Relaxed structures: Hg4ZnSe5

In Hg4ZnSe5, one Zn atom in 5 was replaced by Ag or Cd. All runs used one cell of 50 atoms, in which the atoms and the lattice relaxed.

Hg4ZnSe5 (I-4m2), relaxed in r2SCAN (our DFT code):
{"group": "I-4m2", "cell": {"a": 4.273, "c": 30.748}, "sites": [["Hg", "4e", 0, 0, 0.094], ["Hg", "4e", 0, 0, 0.302], ["Se", "2d", 0, 0.5, 0.75], ["Se", "4f", 0, 0.5, 0.146], ["Se", "4f", 0, 0.5, 0.5418], ["Zn", "2b", 0, 0, 0.5]]}

Hg4ZnSe5 (I-4m2), relaxed in r2SCAN+D4 (our DFT code):
{"group": "I-4m2", "cell": {"a": 4.255, "c": 30.647}, "sites": [["Hg", "4e", 0, 0, 0.094], ["Hg", "4e", 0, 0, 0.302], ["Se", "2d", 0, 0.5, 0.75], ["Se", "4f", 0, 0.5, 0.146], ["Se", "4f", 0, 0.5, 0.5418], ["Zn", "2b", 0, 0, 0.5]]}

Hg4ZnSe5 (I-4m2), relaxed in HSE06 (our DFT code):
{"group": "I-4m2", "cell": {"a": 4.289, "c": 30.542}, "sites": [["Hg", "4e", 0, 0, 0.0946], ["Hg", "4e", 0, 0, 0.3018], ["Se", "2d", 0, 0.5, 0.75], ["Se", "4f", 0, 0.5, 0.1464], ["Se", "4f", 0, 0.5, 0.5426], ["Zn", "2b", 0, 0, 0.5]]}

Hg4ZnSe5 (I-4m2), relaxed in HISS (our DFT code):
{"group": "I-4m2", "cell": {"a": 4.258, "c": 30.33}, "sites": [["Hg", "4e", 0, 0, 0.0946], ["Hg", "4e", 0, 0, 0.3018], ["Se", "2d", 0, 0.5, 0.75], ["Se", "4f", 0, 0.5, 0.1464], ["Se", "4f", 0, 0.5, 0.5426], ["Zn", "2b", 0, 0, 0.5]]}

Hg4ZnSe5 (I-4m2), relaxed in LDA (CP2K):
{"group": "I-4m2", "cell": {"a": 4.209, "c": 30.224}, "sites": [["Hg", "4e", 0, 0, 0.0941], ["Hg", "4e", 0, 0, 0.302], ["Se", "2d", 0, 0.5, 0.75], ["Se", "4f", 0, 0.5, 0.1461], ["Se", "4f", 0, 0.5, 0.542], ["Zn", "2b", 0, 0, 0.5]]}

Ag substituting for Zn in Hg4ZnSe5 (I-4m2), 1 in 5, spin-polarized, relaxed in r2SCAN (our DFT code):
{"group": "I-4", "cell": {"a": 9.617, "c": 30.488}, "sites": [["Ag", "2d", 0, 0.5, 0.75], ["Hg", "4f", 0, 0.5, 0.1549], ["Hg", "4f", 0, 0.5, 0.5524], ["Hg", "8g", 0.0983, 0.8016, 0.8441], ["Hg", "8g", 0.1004, 0.7988, 0.0516], ["Hg", "8g", 0.103, 0.799, 0.6567], ["Hg", "8g", 0.1031, 0.8018, 0.4478], ["Se", "2b", 0, 0, 0.5], ["Se", "4e", 0, 0, 0.1027], ["Se", "4e", 0, 0, 0.2922], ["Se", "8g", 0.0987, 0.2993, 0.3969], ["Se", "8g", 0.0989, 0.3007, 0.6047], ["Se", "8g", 0.1003, 0.3009, 0], ["Se", "8g", 0.1053, 0.3038, 0.2074], ["Se", "8g", 0.1054, 0.2864, 0.7929], ["Zn", "8g", 0.0911, 0.7986, 0.249]]}

Ag substituting for Zn in Hg4ZnSe5 (I-4m2), 1 in 5, spin-polarized, relaxed in PBEsol (our DFT code):
{"group": "I-4", "cell": {"a": 9.541, "c": 30.231}, "sites": [["Ag", "2d", 0, 0.5, 0.75], ["Hg", "4f", 0, 0.5, 0.155], ["Hg", "4f", 0, 0.5, 0.5525], ["Hg", "8g", 0.0984, 0.8015, 0.8442], ["Hg", "8g", 0.1002, 0.799, 0.0516], ["Hg", "8g", 0.1027, 0.8016, 0.4479], ["Hg", "8g", 0.1032, 0.7993, 0.6564], ["Se", "2b", 0, 0, 0.5], ["Se", "4e", 0, 0, 0.1027], ["Se", "4e", 0, 0, 0.2924], ["Se", "8g", 0.0988, 0.2997, 0.3969], ["Se", "8g", 0.0988, 0.3004, 0.6046], ["Se", "8g", 0.1004, 0.3009, 0.9999], ["Se", "8g", 0.1044, 0.2887, 0.7929], ["Se", "8g", 0.105, 0.3033, 0.2073], ["Zn", "8g", 0.0923, 0.7991, 0.2489]]}

Ag substituting for Zn in Hg4ZnSe5 (I-4m2), 1 in 5, spin-polarized, relaxed in r2SCAN+D4 (our DFT code):
{"group": "I-4", "cell": {"a": 9.575, "c": 30.388}, "sites": [["Ag", "2d", 0, 0.5, 0.75], ["Hg", "4f", 0, 0.5, 0.1548], ["Hg", "4f", 0, 0.5, 0.5525], ["Hg", "8g", 0.0983, 0.8019, 0.844], ["Hg", "8g", 0.1005, 0.7986, 0.0517], ["Hg", "8g", 0.1031, 0.7988, 0.6568], ["Hg", "8g", 0.1034, 0.802, 0.4478], ["Se", "2b", 0, 0, 0.5], ["Se", "4e", 0, 0, 0.1027], ["Se", "4e", 0, 0, 0.2922], ["Se", "8g", 0.0986, 0.2991, 0.3969], ["Se", "8g", 0.0988, 0.3007, 0.6048], ["Se", "8g", 0.1003, 0.3009, 0], ["Se", "8g", 0.1053, 0.2863, 0.7929], ["Se", "8g", 0.1054, 0.3039, 0.2074], ["Zn", "8g", 0.091, 0.7987, 0.249]]}

Ag substituting for Zn in Hg4ZnSe5 (I-4m2), 1 in 5, spin-polarized, relaxed in HSE06 (our DFT code):
{"group": "I-4", "cell": {"a": 9.623, "c": 30.467}, "sites": [["Ag", "2d", 0, 0.5, 0.75], ["Hg", "4f", 0, 0.5, 0.1548], ["Hg", "4f", 0, 0.5, 0.5528], ["Hg", "8g", 0.0967, 0.8016, 0.8446], ["Hg", "8g", 0.1004, 0.7985, 0.0515], ["Hg", "8g", 0.1033, 0.8013, 0.4482], ["Hg", "8g", 0.104, 0.7994, 0.6561], ["Se", "2b", 0, 0, 0.5], ["Se", "4e", 0, 0, 0.1019], ["Se", "4e", 0, 0, 0.293], ["Se", "8g", 0.0979, 0.2999, 0.3975], ["Se", "8g", 0.0991, 0.3, 0.6042], ["Se", "8g", 0.1, 0.301, 0.9997], ["Se", "8g", 0.1053, 0.3031, 0.2065], ["Se", "8g", 0.1057, 0.2867, 0.7942], ["Zn", "8g", 0.0923, 0.799, 0.2488]]}

Ag substituting for Zn in Hg4ZnSe5 (I-4m2), 1 in 5, spin-polarized, relaxed in HISS (our DFT code):
{"group": "I-4", "cell": {"a": 9.558, "c": 30.236}, "sites": [["Ag", "2d", 0, 0.5, 0.75], ["Hg", "4f", 0, 0.5, 0.1547], ["Hg", "4f", 0, 0.5, 0.5527], ["Hg", "8g", 0.0973, 0.8016, 0.8446], ["Hg", "8g", 0.1004, 0.7985, 0.0516], ["Hg", "8g", 0.1032, 0.8012, 0.4482], ["Hg", "8g", 0.1034, 0.7994, 0.6561], ["Se", "2b", 0, 0, 0.5], ["Se", "4e", 0, 0, 0.1019], ["Se", "4e", 0, 0, 0.293], ["Se", "8g", 0.0979, 0.2998, 0.3975], ["Se", "8g", 0.0992, 0.3001, 0.6041], ["Se", "8g", 0.1, 0.3009, 0.9997], ["Se", "8g", 0.1054, 0.3034, 0.2065], ["Se", "8g", 0.1061, 0.2857, 0.7945], ["Zn", "8g", 0.0921, 0.7989, 0.2488]]}

Ag substituting for Zn in Hg4ZnSe5 (I-4m2), 1 in 5, spin-polarized, relaxed in LDA (CP2K):
{"group": "I-4", "cell": {"a": 9.459, "c": 30.025}, "sites": [["Ag", "2d", 0, 0.5, 0.75], ["Hg", "4f", 0, 0.5, 0.1551], ["Hg", "4f", 0, 0.5, 0.5524], ["Hg", "8g", 0.0983, 0.8016, 0.8443], ["Hg", "8g", 0.1002, 0.7988, 0.0516], ["Hg", "8g", 0.1029, 0.8017, 0.4479], ["Hg", "8g", 0.1033, 0.7995, 0.6564], ["Se", "2b", 0, 0, 0.5], ["Se", "4e", 0, 0, 0.1026], ["Se", "4e", 0, 0, 0.2923], ["Se", "8g", 0.0986, 0.2998, 0.3969], ["Se", "8g", 0.0988, 0.3005, 0.6046], ["Se", "8g", 0.1004, 0.3009, 0.9999], ["Se", "8g", 0.1043, 0.2889, 0.793], ["Se", "8g", 0.1051, 0.3031, 0.2073], ["Zn", "8g", 0.0924, 0.7991, 0.249]]}

Cd substituting for Zn in Hg4ZnSe5 (I-4m2), 1 in 5, relaxed in r2SCAN (our DFT code):
{"group": "I-4", "cell": {"a": 9.6, "c": 30.731}, "sites": [["Cd", "2d", 0, 0.5, 0.75], ["Hg", "4f", 0, 0.5, 0.1556], ["Hg", "4f", 0, 0.5, 0.5522], ["Hg", "8g", 0.1011, 0.8037, 0.655], ["Hg", "8g", 0.1016, 0.799, 0.0516], ["Hg", "8g", 0.1022, 0.8033, 0.8452], ["Hg", "8g", 0.1022, 0.8006, 0.4484], ["Se", "2b", 0, 0, 0.5], ["Se", "4e", 0, 0, 0.1025], ["Se", "4e", 0, 0, 0.2919], ["Se", "8g", 0.0978, 0.3008, 0.3969], ["Se", "8g", 0.0994, 0.3, 0.6041], ["Se", "8g", 0.0994, 0.3006, 0.9999], ["Se", "8g", 0.1037, 0.3025, 0.2078], ["Se", "8g", 0.1062, 0.2863, 0.7948], ["Zn", "8g", 0.0936, 0.7988, 0.2496]]}

Cd substituting for Zn in Hg4ZnSe5 (I-4m2), 1 in 5, relaxed in PBEsol (our DFT code):
{"group": "I-4", "cell": {"a": 9.532, "c": 30.448}, "sites": [["Cd", "2b", 0, 0, 0.5], ["Hg", "4e", 0, 0, 0.0946], ["Hg", "4e", 0, 0, 0.3022], ["Hg", "8g", 0.1009, 0.3034, 0.4048], ["Hg", "8g", 0.1011, 0.2991, 0.8015], ["Hg", "8g", 0.1017, 0.3005, 0.1985], ["Hg", "8g", 0.102, 0.3028, 0.5953], ["Se", "2c", 0, 0.5, 0.25], ["Se", "4f", 0, 0.5, 0.0422], ["Se", "4f", 0, 0.5, 0.6475], ["Se", "8g", 0.0981, 0.8008, 0.147], ["Se", "8g", 0.0995, 0.7998, 0.3539], ["Se", "8g", 0.0996, 0.8006, 0.7499], ["Se", "8g", 0.1036, 0.8023, 0.9575], ["Se", "8g", 0.1061, 0.7868, 0.5449], ["Zn", "8g", 0.0937, 0.2988, 0.9997]]}

Cd substituting for Zn in Hg4ZnSe5 (I-4m2), 1 in 5, relaxed in r2SCAN+D4 (our DFT code):
{"group": "I-4", "cell": {"a": 9.56, "c": 30.623}, "sites": [["Cd", "2d", 0, 0.5, 0.75], ["Hg", "4f", 0, 0.5, 0.1556], ["Hg", "4f", 0, 0.5, 0.5522], ["Hg", "8g", 0.101, 0.8037, 0.655], ["Hg", "8g", 0.1018, 0.799, 0.0516], ["Hg", "8g", 0.1023, 0.8034, 0.8452], ["Hg", "8g", 0.1024, 0.8007, 0.4484], ["Se", "2b", 0, 0, 0.5], ["Se", "4e", 0, 0, 0.1025], ["Se", "4e", 0, 0, 0.2919], ["Se", "8g", 0.0977, 0.3007, 0.3969], ["Se", "8g", 0.0993, 0.3006, 0.9999], ["Se", "8g", 0.0994, 0.3, 0.6041], ["Se", "8g", 0.1038, 0.3026, 0.2079], ["Se", "8g", 0.1062, 0.2862, 0.7947], ["Zn", "8g", 0.0935, 0.7988, 0.2496]]}

Cd substituting for Zn in Hg4ZnSe5 (I-4m2), 1 in 5, relaxed in HSE06 (our DFT code):
{"group": "I-4", "cell": {"a": 9.63, "c": 30.553}, "sites": [["Cd", "2d", 0, 0.5, 0.75], ["Hg", "4f", 0, 0.5, 0.1551], ["Hg", "4f", 0, 0.5, 0.5521], ["Hg", "8g", 0.1011, 0.8034, 0.6544], ["Hg", "8g", 0.1013, 0.7994, 0.0513], ["Hg", "8g", 0.1015, 0.8003, 0.4486], ["Hg", "8g", 0.1018, 0.8028, 0.8457], ["Se", "2b", 0, 0, 0.5], ["Se", "4e", 0, 0, 0.1023], ["Se", "4e", 0, 0, 0.2927], ["Se", "8g", 0.0982, 0.3009, 0.3972], ["Se", "8g", 0.0995, 0.3007, 0.9999], ["Se", "8g", 0.0996, 0.2997, 0.6036], ["Se", "8g", 0.1032, 0.3021, 0.207], ["Se", "8g", 0.1057, 0.2877, 0.7953], ["Zn", "8g", 0.0944, 0.7989, 0.2497]]}

Cd substituting for Zn in Hg4ZnSe5 (I-4m2), 1 in 5, relaxed in HISS (our DFT code):
{"group": "I-4", "cell": {"a": 9.56, "c": 30.336}, "sites": [["Cd", "2d", 0, 0.5, 0.75], ["Hg", "4f", 0, 0.5, 0.1551], ["Hg", "4f", 0, 0.5, 0.5521], ["Hg", "8g", 0.101, 0.8033, 0.6544], ["Hg", "8g", 0.1013, 0.7993, 0.0513], ["Hg", "8g", 0.1016, 0.8003, 0.4486], ["Hg", "8g", 0.1019, 0.8029, 0.8457], ["Se", "2b", 0, 0, 0.5], ["Se", "4e", 0, 0, 0.1022], ["Se", "4e", 0, 0, 0.2928], ["Se", "8g", 0.0981, 0.3009, 0.3972], ["Se", "8g", 0.0995, 0.3006, 0.9999], ["Se", "8g", 0.0996, 0.2997, 0.6036], ["Se", "8g", 0.1033, 0.3022, 0.207], ["Se", "8g", 0.1058, 0.2874, 0.7954], ["Zn", "8g", 0.0943, 0.7989, 0.2497]]}

Cd substituting for Zn in Hg4ZnSe5 (I-4m2), 1 in 5, relaxed in LDA (CP2K):
{"group": "I-4", "cell": {"a": 9.453, "c": 30.22}, "sites": [["Cd", "2d", 0, 0.5, 0.75], ["Hg", "4f", 0, 0.5, 0.1555], ["Hg", "4f", 0, 0.5, 0.5521], ["Hg", "8g", 0.1009, 0.8034, 0.6549], ["Hg", "8g", 0.1012, 0.7991, 0.0515], ["Hg", "8g", 0.1019, 0.8005, 0.4485], ["Hg", "8g", 0.1022, 0.8028, 0.8453], ["Se", "2b", 0, 0, 0.5], ["Se", "4e", 0, 0, 0.1025], ["Se", "4e", 0, 0, 0.2922], ["Se", "8g", 0.098, 0.3008, 0.397], ["Se", "8g", 0.0994, 0.2999, 0.6039], ["Se", "8g", 0.0995, 0.3006, 0.9999], ["Se", "8g", 0.1037, 0.3024, 0.2076], ["Se", "8g", 0.1062, 0.2865, 0.7949], ["Zn", "8g", 0.0935, 0.7988, 0.2497]]}
